Tetragonal Sr3HfZr2O9 from first principles

This crystal was derived from Sr3HfTi2O9 (P4/mmm; itself made from SrTiO3 by substitution) by replacing Ti by Zr.

VASP relaxed the cell in PBE, with PBE PAW potentials (O, Sr_sv, Zr_sv, Hf_pv), a 520 eV cutoff, Gaussian smearing of 0.1 eV. A copy was also relaxed with the machine-learned potential CHGNet 0.3.0.

Computing times, on virtual CPUs of a shared server
Method | k-points | One run
PBE (VASP) | 8×8×3 | 2.8 min on 6 CPUs
CHGNet 0.3.0 | n/a | under 1 s on 1 CPU
One run is the wall time to compute the 15-atom cell from scratch, at fixed geometry with those k-points, plus any analysis of its bands, orbitals and charges, which differs between methods.

A machine-learned potential finds that this structure, once disturbed, distorts and gains at least 9 meV per atom.

The crystal is tetragonal (P4/mmm). Its primitive cell in POSCAR format:
Sr3HfZr2O9
1.0
4.1625 0 0
0 4.1625 0
0 0 12.4901
O Zr Sr Hf
9 2 3 1
Direct
0.5 0.5 0.8347
0.5 0 0.6672
0 0.5 0.6672
0.5 0.5 0.5
0.5 0 0.3328
0 0.5 0.3328
0.5 0.5 0.1653
0.5 0 0
0 0.5 0
0.5 0.5 0.6673
0.5 0.5 0.3327
0 0 0.8346
0 0 0.5
0 0 0.1654
0.5 0.5 0

Hf has 6 O at 2.06 to 2.08 Å; Zr has 6 O at 2.08 to 2.09 Å.

Property | PBE | CHGNet 0.3.0
Band gap (eV) | 3.38 | n/a
Formation energy (eV/atom) | −3.307 | n/a
Volume per atom (Å³) | 14.43 | 14.61
Bulk modulus (GPa) | n/a | 159
Harmonic-mean electron mass (m_e) | 0.515 | n/a

In PBE the gap is indirect; the valence edge is mainly O p; the conduction edge is mainly Zr d.

At 0 K, CHGNet 0.3.0 finds it unstable, with imaginary vibration in a supercell of 60 atoms (down to 125i cm⁻¹).